Relaxed structures: MnNi3

The outermost plane of Ni on both faces of a (111) film of MnNi3 was replaced by Co, Pd or Pt. The film has 16 atoms in its cell. They relaxed, at the in-plane lattice that an earlier step gave it.

A (111) film of MnNi3, about 8 Å thick, spin-polarized, relaxed in PBEsol (Quantum ESPRESSO):
16
Lattice="4.9565 0 0 -2.4782 4.2924 0 0 0 19.0706" pbc="T T F"
Mn 2.478 1.431 6.433
Ni 0 1.43 6.547
Ni -1.24 3.578 6.547
Ni 1.24 3.578 6.547
Ni 1.248 0.72 8.519
Ni 3.709 0.72 8.519
Mn 0 2.862 8.533
Ni 2.478 2.852 8.519
Mn 0 0 10.538
Ni 2.478 0.01 10.551
Ni 1.248 2.141 10.551
Ni 3.709 2.141 10.551
Ni 0 1.432 12.524
Ni -1.238 3.576 12.524
Ni 1.238 3.576 12.524
Mn 2.478 1.431 12.638

A (111) film of MnNi3, about 8 Å thick, with Co for the outermost Ni, spin-polarized, relaxed in PBEsol (Quantum ESPRESSO):
16
Lattice="4.9565 0 0 -2.4782 4.2924 0 0 0 19.1915" pbc="T T F"
Mn 2.478 1.431 6.461
Co 0 1.421 6.565
Co -1.248 3.582 6.565
Co 1.248 3.582 6.565
Ni 1.254 0.724 8.552
Ni 3.702 0.724 8.552
Ni 2.478 2.844 8.552
Mn 0 2.862 8.643
Mn 0 0 10.548
Ni 2.478 0.018 10.64
Ni 1.254 2.137 10.64
Ni 3.702 2.137 10.64
Co 0 1.441 12.627
Co -1.231 3.572 12.627
Co 1.231 3.572 12.627
Mn 2.478 1.431 12.731

A (111) film of MnNi3, about 8 Å thick, with Pd for the outermost Ni, spin-polarized, relaxed in PBEsol (Quantum ESPRESSO):
16
Lattice="4.9565 0 0 -2.4782 4.2924 0 0 0 19.1915" pbc="T T F"
Pd 0 1.429 6.348
Pd -1.241 3.578 6.348
Pd 1.241 3.578 6.348
Mn 2.478 1.431 6.573
Mn 0 2.862 8.544
Ni 1.234 0.713 8.603
Ni 3.722 0.713 8.603
Ni 2.478 2.867 8.603
Mn 0 0 10.648
Ni -1.234 2.149 10.588
Ni 1.234 2.149 10.588
Ni 0 4.287 10.588
Mn 2.478 1.431 12.619
Pd 0 1.433 12.843
Pd -1.237 3.576 12.843
Pd 1.237 3.576 12.843

A (111) film of MnNi3, about 8 Å thick, with Pt for the outermost Ni, relaxed in PBEsol (Quantum ESPRESSO):
16
Lattice="4.9565 0 0 -2.4782 4.2924 0 0 0 19.1915" pbc="T T F"
Pt 0 1.432 6.428
Pt -1.238 3.577 6.428
Pt 1.238 3.577 6.428
Mn 2.478 1.431 6.6
Mn 0 2.862 8.55
Ni 1.25 0.722 8.628
Ni 3.706 0.722 8.628
Ni 2.478 2.849 8.628
Mn 0 0 10.642
Ni 2.478 0.013 10.564
Ni 1.25 2.14 10.564
Ni 3.706 2.14 10.564
Mn 2.478 1.431 12.592
Pt 0 1.43 12.763
Pt -1.24 3.577 12.763
Pt 1.24 3.577 12.763
